Relaxed structures: CaIn2Te4

In CaIn2Te4, a fraction x of the Te atoms was replaced by S. Every composition used one cell of 7 atoms with 4 of these sites, and the atoms and the lattice relaxed.

CaIn2Te3S (C2), unstable to distortion according to a learned potential, relaxed in PBEsol (VASP):
{"group": "C2", "cell": {"a": 6.853, "b": 11.066, "c": 6.555, "beta": 120.36}, "sites": [["Ca", "2a", 0, 0.9959, 0], ["In", "4c", 0.2464, 0.7601, 0.5083], ["S", "2b", 0, 0.929, 0.5], ["Te", "2b", 0, 0.5557, 0.5], ["Te", "4c", 0.1928, 0.2496, 0.8852]]}

CaIn2Te3S (C2), unstable to distortion according to a learned potential, relaxed in r2SCAN (VASP):
{"group": "C2", "cell": {"a": 6.95, "b": 11.275, "c": 6.718, "beta": 120.26}, "sites": [["Ca", "2a", 0, 0.9969, 0], ["In", "4c", 0.2453, 0.7591, 0.506], ["S", "2b", 0, 0.923, 0.5], ["Te", "2b", 0, 0.5602, 0.5], ["Te", "4c", 0.1864, 0.2508, 0.8735]]}

CaIn2Te2S2 (C2), relaxed in PBEsol (VASP):
{"group": "C2", "cell": {"a": 10.304, "b": 7.439, "c": 6.664, "beta": 128.3}, "sites": [["Ca", "2a", 0, 0.0266, 0], ["In", "2a", 0, 0.5009, 0], ["In", "2b", 0, 0.4517, 0.5], ["S", "4c", 0.1639, 0.3023, 0.9247], ["Te", "4c", 0.1781, 0.708, 0.4397]]}

CaIn2Te2S2 (C2), relaxed in r2SCAN (VASP):
{"group": "C2", "cell": {"a": 10.902, "b": 7.523, "c": 6.751, "beta": 128.22}, "sites": [["Ca", "2a", 0, 0.9703, 0], ["In", "2a", 0, 0.504, 0], ["In", "2b", 0, 0.5342, 0.5], ["S", "4c", 0.1451, 0.7004, 0.3839], ["Te", "4c", 0.1713, 0.2953, 0.9118]]}

CaIn2TeS3 (C2), relaxed in PBEsol (VASP):
{"group": "C2", "cell": {"a": 6.531, "b": 11.197, "c": 5.866, "beta": 120.12}, "sites": [["Ca", "2a", 0, 0.9683, 0], ["In", "4c", 0.2286, 0.2611, 0.456], ["S", "2b", 0, 0.9295, 0.5], ["S", "4c", 0.1964, 0.2592, 0.8674], ["Te", "2b", 0, 0.5616, 0.5]]}

CaIn2TeS3 (C2), relaxed in r2SCAN (VASP):
{"group": "C2", "cell": {"a": 6.6, "b": 11.62, "c": 5.974, "beta": 120.44}, "sites": [["Ca", "2a", 0, 0.9616, 0], ["In", "4c", 0.2308, 0.2603, 0.4611], ["S", "2b", 0, 0.9224, 0.5], ["S", "4c", 0.1918, 0.2636, 0.8592], ["Te", "2b", 0, 0.5682, 0.5]]}

CaIn2S4 (I422), unstable to distortion according to a learned potential, relaxed in HSE06 (VASP):
{"group": "I422", "cell": {"a": 7.323, "c": 6.446}, "sites": [["Ca", "2a", 0, 0, 0], ["In", "4c", 0, 0.5, 0], ["S", "8j", 0.1811, 0.3189, 0.75]]}

CaIn2S4 (I422), unstable to distortion according to a learned potential, relaxed in PBEsol (VASP):
{"group": "I422", "cell": {"a": 7.191, "c": 6.393}, "sites": [["Ca", "2a", 0, 0, 0], ["In", "4c", 0, 0.5, 0], ["S", "8j", 0.1862, 0.3138, 0.75]]}
